Relaxed structures: NbRu

In NbRu, every Ru atom was replaced by Li, Ti or W. Each began in the structure of NbRu, and the atoms and the lattice relaxed within its symmetry.

NbLi (Pm-3m), relaxed in PBEsol (Quantum ESPRESSO):
{"group": "Pm-3m", "cell": {"a": 3.092}, "sites": [["Li", "1b", 0.5, 0.5, 0.5], ["Nb", "1a", 0, 0, 0]]}

NbTi (Pm-3m), held on the lattice of NbRu, relaxed in PBEsol (Quantum ESPRESSO):
{"group": "Pm-3m", "cell": {"a": 3.137}, "sites": [["Nb", "1a", 0, 0, 0], ["Ti", "1b", 0.5, 0.5, 0.5]]}
